Relaxed structures: ScCa2BiO6

Shear strain was applied to ScCa2BiO6 between [0001] and [11-20]. The strain is the decrease of the right angle between them, in hundredths of a radian. Only the atoms relaxed in the strained cells.

ScCa2BiO6 (R3), +1.12% shear strain between [0001] and [11-20], relaxed in r2SCAN:
10
Lattice="-4.742 2.8057 1.6353 -4.7579 -0.0267 -3.2706 -4.7737 -2.8592 1.6353" pbc="T T T"
O -5.794 0.53 -1.562
Bi -9.495 2.777 -1.635
O -8.187 -1.248 -1.341
O -8.157 1.728 -0.366
Ca -11.071 -0.063 -0.002
Sc -7.177 -0.044 -0.001
Ca -3.946 -0.024 0.002
O -5.793 -1.664 0.283
O -5.788 1.043 1.269
O -8.168 -0.617 1.718

ScCa2BiO6 (R3), +1.12% shear strain between [0001] and [11-20], relaxed in PBEsol:
10
Lattice="-4.7408 2.7966 1.63 -4.7566 -0.0266 -3.26 -4.7724 -2.8499 1.63" pbc="T T T"
O -5.789 0.541 -1.541
O -8.173 -1.238 -1.347
O -8.142 1.729 -0.354
Ca -11.087 -0.062 -0.002
Sc -7.18 -0.044 -0.001
Ca -3.962 -0.024 0.002
O -5.788 -1.651 0.263
O -5.783 1.02 1.268
Bi -4.74 2.795 1.63
O -8.154 -0.628 1.712

ScCa2BiO6 (R3), +2.25% shear strain between [0001] and [11-20], relaxed in r2SCAN:
10
Lattice="-4.7261 2.7788 1.6353 -4.7579 -0.0537 -3.2706 -4.7896 -2.8861 1.6353" pbc="T T T"
O -5.797 0.495 -1.563
Bi -9.479 2.722 -1.635
O -8.203 -1.294 -1.333
O -8.143 1.686 -0.364
Ca -11.071 -0.126 -0.004
Sc -7.177 -0.089 -0.003
Ca -3.946 -0.048 0.004
O -5.794 -1.694 0.274
O -5.783 1.017 1.269
O -8.165 -0.667 1.719

ScCa2BiO6 (R3), +2.25% shear strain between [0001] and [11-20], relaxed in PBEsol:
10
Lattice="-4.7248 2.7698 1.63 -4.7566 -0.0535 -3.26 -4.7883 -2.8768 1.63" pbc="T T T"
O -5.791 0.506 -1.542
O -8.189 -1.283 -1.339
O -8.128 1.688 -0.352
Ca -11.087 -0.125 -0.004
Sc -7.181 -0.089 -0.003
Ca -3.962 -0.048 0.004
O -5.788 -1.682 0.254
O -5.78 0.994 1.268
Bi -4.724 2.766 1.63
O -8.151 -0.678 1.713

ScCa2BiO6 (R3), +3.38% shear strain between [0001] and [11-20], relaxed in r2SCAN:
10
Lattice="-4.7101 2.7518 1.6353 -4.7579 -0.0807 -3.2706 -4.8056 -2.9131 1.6353" pbc="T T T"
O -5.798 0.46 -1.564
Bi -9.464 2.667 -1.635
O -8.219 -1.34 -1.325
O -8.128 1.644 -0.363
Ca -11.071 -0.189 -0.006
Sc -7.179 -0.134 -0.005
Ca -3.946 -0.072 0.006
O -5.795 -1.724 0.265
O -5.779 0.99 1.269
O -8.162 -0.717 1.721

ScCa2BiO6 (R3), +3.38% shear strain between [0001] and [11-20], relaxed in PBEsol:
10
Lattice="-4.7089 2.7429 1.63 -4.7566 -0.0804 -3.26 -4.8043 -2.9037 1.63" pbc="T T T"
O -5.793 0.471 -1.543
O -8.205 -1.329 -1.331
O -8.113 1.646 -0.351
Ca -11.087 -0.188 -0.005
Sc -7.182 -0.134 -0.005
Ca -3.962 -0.072 0.006
O -5.789 -1.712 0.245
O -5.776 0.968 1.268
Bi -4.709 2.738 1.63
O -8.149 -0.728 1.715
